Ca2FeSi2O7 (P-421m)

The starting structure is that of Sr2CuGe2O7 (P-421m), with Cu replaced by Fe, Ge replaced by Si, and Sr replaced by Ca.

VASP relaxed the atoms and the lattice in PBE+U, with PBE PAW potentials (O, Si, Ca_pv, Fe_pv), a 520 eV cutoff, Gaussian smearing of 0.05 eV, U = 5.3 eV on Fe d and 3×3×5 k-points along the computed cell's own vectors. r2SCAN was run once at that geometry, with no U, from the same starting spins. The spins are collinear and spin–orbit coupling is left out, so no moment has an orbital part. An atom's moment is the part within a sphere round it, so the atoms' moments needn't add up to the cell's. In a test, such moments on V to Ni lay typically 0.2 to 0.4 μB from measured ordered moments. In a test, a search of spin orders like the one below ended with antiparallel spins for three in four known antiferromagnets, and with parallel ones for seven in eight ferromagnets.

Computing times, on virtual CPUs of a shared Intel Xeon server
Method | k-points | Work | Runs | Total CPU time
PBE+U (VASP) | 3×3×5 | 1 cell of 24 atoms, relaxed | 5 | 53 min
r2SCAN (VASP) | 3×3×5 | 1 cell of 24 atoms, fixed geometry | 1 | 31 min
A total includes any relaxation, mostly from another method's geometry, and further runs for band edges, spin states, other properties or references, whose cells and meshes can differ.

The PBE+U formation energy is against the pure elements, each relaxed by the same method but with no U on Fe. It includes the fitted corrections of Wang et al. (2021) that the Materials Project uses: −0.687 eV for each O and −2.256 eV for each Fe. In a test on known compounds, such values lay typically 0.05 eV per atom from measured enthalpies, and over 0.18 in one case of ten. It doesn't show whether the crystal is stable against other compounds.

Net spin moment of the 24-atom cell: PBE+U gives 0.00 μB, r2SCAN gives 0.00 μB
Formation energy: PBE+U gives −3.101 eV/atom
Volume: PBE+U gives 13.48 Å³ per atom

In PBE+U the state given has antiparallel spins that cancel, and a gap at the computed k-points. Its spins started with sizes of 5 μB on Fe. The crystal was first relaxed from a start with parallel spins, and one other pattern of signs was then tried at that geometry. That lay 1 meV per atom of Fe below the first state, so it was relaxed in its turn and is the one given. The first had parallel spins, with a net moment of 8.00 μB for this cell. So small a difference leaves the true order open. The relaxation kept the symmetry of the atoms and their starting spins. Any distortions of under 0.02 Å were then averaged out.

The crystal is tetragonal (P-421m). Its 24-atom cell in fractional coordinates:
a, b, c = 7.997, 7.997, 5.06 Å; α, β, γ = 90°, 90°, 90°
O 0.6893 0.419 0.7258
O 0.3107 0.581 0.7258
O 0.419 0.3107 0.2742
O 0.581 0.6893 0.2742
O 0.919 0.1893 0.7258
O 0.8107 0.919 0.2742
O 0.1893 0.081 0.2742
O 0.081 0.8107 0.7258
O 0.8558 0.3558 0.2535
O 0.6442 0.8558 0.7465
O 0 0.5 0.6868
O 0.5 0 0.3132
O 0.1442 0.6442 0.2535
O 0.3558 0.1442 0.7465
Si 0.8605 0.3605 0.572
Si 0.1395 0.6395 0.572
Si 0.6395 0.8605 0.428
Si 0.3605 0.1395 0.428
Ca 0.6737 0.1737 0.0049
Ca 0.8263 0.6737 0.9951
Ca 0.1737 0.3263 0.9951
Ca 0.3263 0.8263 0.0049
Fe 0 0 0.5
Fe 0.5 0.5 0.5

Spin moments in μB, in the same order of atoms:
PBE+U: −0.02 −0.02 −0.02 −0.02 0.02 0.02 0.02 0.02 0.00 0.00 0.00 0.00 0.00 0.00 0.00 0.00 0.00 0.00 0.00 0.00 0.00 0.00 3.71 −3.71
r2SCAN: −0.05 −0.05 −0.05 −0.05 0.05 0.05 0.05 0.05 0.00 0.00 0.00 0.00 0.00 0.00 0.00 0.00 0.00 0.00 0.00 0.00 0.00 0.00 3.58 −3.58